Relaxed structures: NbWS4

In NbWS4, every W atom was replaced by Mo or Sn. Each began in the structure of NbWS4, and the atoms and the lattice relaxed within its symmetry.

NbMoS4 (P-6m2), relaxed in rVV10:
{"group": "P-6m2", "cell": {"a": 3.295, "c": 12.309}, "sites": [["Mo", "1e", "2/3", "1/3", 0], ["Nb", "1b", 0, 0, 0.5], ["S", "2g", 0, 0, 0.1258], ["S", "2i", "2/3", "1/3", 0.3699]]}
